Relaxed structures from a DFT study of Cu on Cd's site in CdS (P63mc)

They can include metastable forms and reference structures, such as a clean host or a free molecule. Learned potentials proposed many of the starting structures, and made any amorphous part.

A periodic cell (Cd23CuS24, charge +1, net moment 2 μB), relaxed in DD-RSH-CAM:
48
Lattice="8.2872 0 -6.7361 -4.1436 7.1769 -6.7361 4.1436 7.1769 6.7361" pbc="T T T"
S 4.121 4.783 -7.572
S 2.059 8.384 -7.61
S 6.198 8.358 -7.603
Cd 6.216 5.959 -6.758
Cd 4.193 2.393 -6.726
Cu 8.285 2.394 -6.73
Cd -2.09 5.991 -6.723
Cd 2.055 5.99 -6.739
Cd 4.137 9.571 -6.732
S 8.306 2.426 -4.384
S 4.132 2.385 -4.181
S -2.052 5.97 -4.18
S 2.047 5.973 -4.194
S 6.203 5.992 -4.216
S -0.001 9.568 -4.227
S 4.146 9.57 -4.197
S 8.309 9.564 -4.201
S 6.226 13.166 -4.223
Cd 6.257 1.22 -3.42
Cd 4.135 4.792 -3.38
Cd 8.281 4.778 -3.406
Cd -2.095 8.387 -3.415
Cd 2.065 8.368 -3.375
Cd 6.231 8.378 -3.37
Cd 0.008 11.952 -3.38
Cd 4.153 11.973 -3.382
Cd 8.286 11.959 -3.378
Cd 2.051 1.197 -3.328
Cd 0.002 4.751 -3.302
S 8.301 4.786 -0.863
S 1.937 1.243 -0.768
S 4.138 4.787 -0.838
S 2.063 8.337 -0.837
S 6.25 8.378 -0.834
S 10.48 8.441 -0.789
S 0.002 11.936 -0.84
S 4.12 11.975 -0.845
S -0.009 4.635 -0.738
Cd 4.104 2.383 -0.033
Cd 2.051 5.947 0.019
Cd 6.223 5.979 -0.012
Cd 10.383 6.006 -0.031
Cd -0.005 9.545 -0.006
Cd 4.149 9.563 -0.038
S 6.218 5.991 2.531
S 4.156 9.574 2.501
S 2.08 5.998 2.558
Cd 2.106 8.393 3.396

A periodic cell (Cd23CuS24, charge +3), relaxed in DD-RSH-CAM:
48
Lattice="8.2872 0 -6.7361 -4.1436 7.1769 -6.7361 4.1436 7.1769 6.7361" pbc="T T T"
S 6.145 8.455 -7.771
S 4.095 4.809 -7.617
S 2.151 8.313 -7.63
Cd 6.008 6.182 -6.77
Cd 0.122 9.524 -6.775
Cd 1.997 5.972 -6.713
Cd 4.112 9.558 -6.719
Cd 3.697 2.613 -6.618
Cd 6.194 12.664 -6.617
S 7.229 2.963 -6.229
S 8.18 2.605 -4.44
S 6.114 6.028 -4.274
S 0.049 9.575 -4.251
S 8.204 9.582 -4.262
S 4.154 2.409 -4.221
S -2.111 5.918 -4.174
S 2.001 5.957 -4.159
S 4.098 9.567 -4.208
S 6.177 13.189 -4.219
Cd -1.959 8.323 -3.565
Cd -0.043 4.696 -3.505
Cd 6.172 1.197 -3.375
Cd 4.095 4.801 -3.378
Cd 6.15 8.385 -3.399
Cd 0.033 11.929 -3.371
Cd 8.218 11.954 -3.399
Cd 8.162 4.98 -3.345
Cd 2.067 8.348 -3.331
Cd 4.135 11.932 -3.323
S 2.341 1 -0.912
S 4.123 4.718 -0.864
S 8.215 4.768 -0.868
S 6.193 8.279 -0.876
S 0.024 11.927 -0.852
Cu 0.721 2.426 -0.782
S 2.005 8.215 -0.767
S 4.152 11.845 -0.803
S -0.186 4.572 -0.574
Cd -0.054 9.517 -0.092
Cd 6.154 5.921 0.026
Cd 4.108 9.459 -0.044
Cd 2.097 13.049 0.027
Cd 2.144 5.846 0.103
S 6.226 5.898 2.515
S 2.058 5.928 2.615
S 4.216 9.482 2.556
Cd 2.033 8.383 2.739
Cd 6.321 8.239 3.331
